Relaxed structures: SiC

In SiC, a fraction x of the Si atoms was replaced by Ta. Every composition used one cell of 8 atoms with 4 of these sites, and the atoms and the lattice relaxed.

Ta3SiC4 (P-43m), relaxed in PBE (GPAW):
{"group": "P-43m", "cell": {"a": 4.741}, "sites": [["C", "4e", 0.2653, 0.2653, 0.2653], ["Si", "1b", 0.5, 0.5, 0.5], ["Ta", "3d", 0, 0, 0.5]]}
